Relaxed structures: La2Zn2Al3

One point defect at a time was put into La2Zn2Al3: Al vacancy (9-fold site); Zn vacancy; La vacancy (12-fold site). The perfect cell has 28 atoms. Its lattice was held, and the atoms relaxed.

La2Zn2Al3 (P21/m), relaxed in r2SCAN:
{"group": "P2_1/m", "cell": {"a": 4.584, "b": 7.182, "c": 10.023, "beta": 103.22}, "sites": [["Al", "2e", 0.222, 0.75, 0.4435], ["Al", "4f", 0.4397, 0.5728, 0.8796], ["La", "2e", 0.0496, 0.75, 0.0996], ["La", "2e", 0.1632, 0.25, 0.327], ["Zn", "4f", 0.3186, 0.0699, 0.6373]]}

La2Zn2Al3 (P21/m), relaxed in PBEsol:
{"group": "P2_1/m", "cell": {"a": 4.537, "b": 7.066, "c": 9.925, "beta": 103.21}, "sites": [["Al", "2e", 0.2216, 0.25, 0.4436], ["Al", "4f", 0.4391, 0.0706, 0.8779], ["La", "2e", 0.0492, 0.25, 0.0981], ["La", "2e", 0.1634, 0.75, 0.3265], ["Zn", "4f", 0.3173, 0.5685, 0.6345]]}

La2Zn2Al3 (P21/m), relaxed in r2SCAN+SOC:
{"group": "P2_1/m", "cell": {"a": 4.583, "b": 7.179, "c": 10.022, "beta": 103.22}, "sites": [["Al", "2e", 0.2216, 0.25, 0.4435], ["Al", "4f", 0.4399, 0.0727, 0.8796], ["La", "2e", 0.05, 0.25, 0.0996], ["La", "2e", 0.1637, 0.75, 0.327], ["Zn", "4f", 0.3187, 0.5699, 0.6373]]}

A neutral Al vacancy (9-fold site) in La2Zn2Al3 (P21/m), 28-atom cell, relaxed in r2SCAN:
27
Lattice="-4.5837 0 7.1819 -4.5837 0 -7.1819 -2.2918 -9.7573 0" pbc="T T T"
La -6.875 -6.573 -5.408
Al -4.582 -4.336 -5.377
La -4.587 -0.925 -5.369
Zn -6.874 -3.662 -3.9
Zn -4.642 -6.212 -3.09
Al -6.904 -1.229 -3.069
Al -2.26 -1.16 -3.065
La -6.892 -8.825 -1.795
Al -6.872 -5.437 -1.795
La -4.489 -3.266 -1.795
Zn -9.105 -6.249 -0.501
Zn -4.642 -6.212 -0.501
Al -6.904 -1.229 -0.522
Al -2.26 -1.16 -0.526
Zn -6.874 -3.662 0.309
Al -9.181 -8.609 0.526
Al -4.576 -8.565 0.515
Zn -2.288 -3.307 0.829
La -6.875 -6.573 1.817
Al -4.582 -4.336 1.786
La -4.587 -0.925 1.778
Zn -6.872 -3.307 2.762
Al -9.16 -8.565 3.076
Al -4.597 -8.609 3.065
Zn -4.521 -6.249 4.092
La -6.867 -8.697 5.386
La -4.682 -3.293 5.386

A neutral Al vacancy (9-fold site) in La2Zn2Al3 (P21/m), 28-atom cell, relaxed in PBEsol:
27
Lattice="-4.5373 0 7.0656 -4.5373 0 -7.0656 -2.2687 -9.6625 0" pbc="T T T"
La -6.806 -6.513 -5.288
Al -4.535 -4.29 -5.294
La -4.542 -0.911 -5.258
Zn -6.801 -3.652 -3.831
Zn -4.547 -6.107 -3.052
Al -6.863 -1.235 -3.035
La -6.822 -8.769 -1.766
Al -6.799 -5.414 -1.766
La -4.437 -3.219 -1.766
Zn -9.058 -6.159 -0.481
Zn -4.547 -6.107 -0.48
Al -6.863 -1.235 -0.498
Al -2.21 -1.153 -0.504
Zn -6.801 -3.652 0.298
Al -9.094 -8.517 0.504
Al -4.527 -8.463 0.492
Zn -2.266 -3.308 0.787
La -4.542 -0.911 1.726
La -6.806 -6.513 1.756
Al -4.535 -4.29 1.761
Zn -6.803 -3.308 2.746
Al -9.064 -8.463 3.041
Al -4.557 -8.517 3.029
Zn -4.521 -6.159 4.014
Al -6.748 -1.153 4.037
La -6.798 -8.606 5.299
La -4.644 -3.271 5.299

A neutral Al vacancy (9-fold site) in La2Zn2Al3 (P21/m), 28-atom cell, relaxed in r2SCAN+SOC:
27
Lattice="-4.5833 0 7.1794 -4.5833 0 -7.1794 -2.2916 -9.7565 0" pbc="T T T"
La -6.875 -6.572 -5.404
Al -4.582 -4.336 -5.375
La -4.586 -0.926 -5.367
Zn -6.874 -3.661 -3.899
Zn -4.641 -6.21 -3.089
Al -6.904 -1.229 -3.068
Al -2.26 -1.16 -3.064
La -6.891 -8.824 -1.795
Al -6.871 -5.437 -1.795
La -4.489 -3.265 -1.795
Zn -9.106 -6.247 -0.501
Zn -4.641 -6.21 -0.501
Al -6.904 -1.229 -0.522
Al -2.26 -1.16 -0.526
Zn -6.874 -3.661 0.309
Al -9.18 -8.609 0.526
Al -4.576 -8.565 0.514
Zn -2.288 -3.308 0.827
La -6.875 -6.572 1.815
Al -4.582 -4.336 1.786
La -4.586 -0.926 1.777
Zn -6.872 -3.308 2.763
Al -9.159 -8.565 3.076
Al -4.596 -8.609 3.064
Zn -4.523 -6.247 4.091
La -6.866 -8.695 5.385
La -4.682 -3.293 5.385

A neutral Zn vacancy in La2Zn2Al3 (P21/m), 28-atom cell, relaxed in r2SCAN:
27
Lattice="-4.5837 0 7.1819 -4.5837 0 -7.1819 -2.2918 -9.7573 0" pbc="T T T"
La -6.861 -6.562 -5.338
Al -4.607 -4.282 -5.337
La -4.678 -0.938 -5.338
Zn -6.875 -3.549 -4.033
Zn -4.536 -6.236 -3.043
Al -6.871 -1.217 -2.916
Al -6.876 -5.519 -1.947
La -6.874 -8.8 -1.758
La -4.585 -3.25 -1.75
Al -2.293 -5.52 -1.547
Al -2.287 -1.217 -0.579
Zn -9.119 -6.237 -0.452
Zn -4.634 -6.225 -0.434
Al -6.879 -1.254 -0.323
Zn -2.291 -3.55 0.537
Al -9.138 -8.588 0.567
Al -4.61 -8.591 0.555
La -6.885 -6.492 1.843
Al -4.563 -4.298 1.845
Zn -6.876 -3.051 1.849
La -4.493 -0.953 1.844
Al -9.138 -8.588 3.12
Al -4.61 -8.591 3.132
Al -6.879 -1.253 4.011
Zn -4.634 -6.225 4.12
La -6.874 -8.8 5.445
La -4.586 -3.25 5.435

A neutral Zn vacancy in La2Zn2Al3 (P21/m), 28-atom cell, relaxed in PBEsol:
27
Lattice="-4.5373 0 7.0656 -4.5373 0 -7.0656 -2.2687 -9.6625 0" pbc="T T T"
La -6.792 -6.501 -5.252
Al -4.554 -4.245 -5.252
La -4.637 -0.907 -5.251
Zn -6.809 -3.534 -3.964
Zn -4.49 -6.15 -3.007
Al -6.803 -1.218 -2.874
Al -6.806 -5.465 -1.881
La -6.803 -8.737 -1.739
La -4.537 -3.218 -1.727
Al -2.266 -1.218 -0.562
Zn -9.028 -6.15 -0.431
Zn -4.588 -6.131 -0.418
Al -6.805 -1.288 -0.293
Al -9.04 -8.5 0.539
Al -4.571 -8.484 0.528
Zn -2.272 -3.536 0.524
La -6.815 -6.432 1.814
Al -4.525 -4.257 1.814
Zn -6.805 -3.024 1.819
La -4.437 -0.92 1.814
Al -9.04 -8.499 3.088
Al -4.571 -8.484 3.1
Al -6.805 -1.285 3.923
Zn -4.588 -6.132 4.046
La -6.803 -8.737 5.366
La -4.539 -3.218 5.35
Al -6.806 -5.467 5.509

A neutral Zn vacancy in La2Zn2Al3 (P21/m), 28-atom cell, relaxed in r2SCAN+SOC:
27
Lattice="-4.5833 0 7.1794 -4.5833 0 -7.1794 -2.2916 -9.7565 0" pbc="T T T"
La -6.861 -6.562 -5.336
Al -4.607 -4.283 -5.335
La -4.677 -0.937 -5.336
Zn -6.874 -3.55 -4.031
Zn -4.536 -6.235 -3.042
Al -6.87 -1.217 -2.915
Al -6.876 -5.519 -1.946
La -6.873 -8.799 -1.757
La -4.585 -3.25 -1.747
Al -2.293 -5.519 -1.547
Al -2.287 -1.217 -0.578
Zn -9.119 -6.235 -0.452
Zn -4.633 -6.225 -0.433
Al -6.878 -1.253 -0.323
Zn -2.291 -3.55 0.538
Al -9.137 -8.586 0.566
Al -4.61 -8.59 0.555
La -6.884 -6.492 1.843
Al -4.563 -4.298 1.844
Zn -6.875 -3.05 1.845
La -4.494 -0.952 1.843
Al -9.137 -8.586 3.12
Al -4.61 -8.59 3.132
Al -6.878 -1.253 4.01
Zn -4.633 -6.224 4.119
La -6.873 -8.799 5.443
La -4.585 -3.25 5.433

A neutral La vacancy (12-fold site) in La2Zn2Al3 (P21/m), 28-atom cell, relaxed in r2SCAN:
27
Lattice="-4.5837 0 7.1819 -4.5837 0 -7.1819 -2.2918 -9.7573 0" pbc="T T T"
La -6.875 -6.604 -5.368
La -4.589 -1.041 -5.42
Al -4.582 -4.383 -5.341
Zn -6.922 -3.557 -4.087
Zn -4.578 -6.203 -3.084
Al -6.811 -1.191 -3.068
Al -2.359 -1.198 -3.069
La -6.885 -8.738 -1.795
Al -6.977 -5.32 -1.795
La -4.586 -3.198 -1.795
Zn -4.578 -6.203 -0.507
Zn -9.175 -6.145 -0.486
Al -6.811 -1.191 -0.523
Al -2.359 -1.198 -0.522
Al -9.193 -8.602 0.524
Al -4.558 -8.608 0.518
Zn -6.922 -3.557 0.496
Zn -2.239 -3.569 0.488
Al -4.582 -4.383 1.75
La -6.875 -6.604 1.777
La -4.589 -1.041 1.829
Al -9.142 -8.608 3.073
Al -4.609 -8.602 3.067
Zn -6.823 -3.569 3.103
Zn -4.591 -6.145 4.077
La -6.863 -8.663 5.386
Al -6.773 -5.296 5.386

A neutral La vacancy (12-fold site) in La2Zn2Al3 (P21/m), 28-atom cell, relaxed in PBEsol:
27
Lattice="-4.5373 0 7.0656 -4.5373 0 -7.0656 -2.2687 -9.6625 0" pbc="T T T"
La -6.805 -6.548 -5.276
La -4.54 -1.016 -5.338
Al -4.537 -4.34 -5.236
Zn -6.868 -3.546 -4.008
Zn -4.528 -6.123 -3.04
Al -6.737 -1.195 -3.036
Al -2.341 -1.206 -3.038
La -6.811 -8.682 -1.766
Al -6.898 -5.273 -1.766
La -4.54 -3.165 -1.766
Zn -9.083 -6.06 -0.468
Zn -4.528 -6.123 -0.492
Al -6.737 -1.195 -0.497
Al -2.341 -1.206 -0.495
Al -9.095 -8.497 0.495
Al -4.515 -8.508 0.497
Zn -2.206 -3.555 0.478
Zn -6.868 -3.546 0.475
La -6.805 -6.548 1.743
Al -4.537 -4.34 1.703
La -4.54 -1.016 1.805
Al -9.052 -8.508 3.036
Al -4.557 -8.497 3.037
Zn -6.744 -3.555 3.055
Zn -4.546 -6.06 4
La -6.8 -8.575 5.299
Al -6.71 -5.238 5.299

A neutral La vacancy (12-fold site) in La2Zn2Al3 (P21/m), 28-atom cell, relaxed in r2SCAN+SOC:
27
Lattice="-4.5833 0 7.1794 -4.5833 0 -7.1794 -2.2916 -9.7565 0" pbc="T T T"
La -6.874 -6.603 -5.365
La -4.588 -1.04 -5.414
Al -4.582 -4.383 -5.339
Zn -6.922 -3.557 -4.086
Zn -4.577 -6.201 -3.083
Al -6.815 -1.192 -3.067
Al -2.354 -1.199 -3.068
La -6.885 -8.741 -1.795
Al -6.976 -5.32 -1.795
La -4.586 -3.197 -1.795
Zn -4.577 -6.201 -0.507
Zn -9.175 -6.145 -0.487
Al -6.815 -1.192 -0.522
Al -2.354 -1.199 -0.522
Al -9.191 -8.602 0.524
Al -4.558 -8.606 0.516
Zn -6.922 -3.557 0.496
Zn -2.239 -3.569 0.487
Al -4.582 -4.383 1.749
La -6.874 -6.603 1.775
La -4.588 -1.04 1.825
Al -9.141 -8.606 3.074
Al -4.608 -8.602 3.066
Zn -6.822 -3.569 3.102
Zn -4.592 -6.145 4.076
La -6.862 -8.66 5.385
Al -6.772 -5.292 5.385
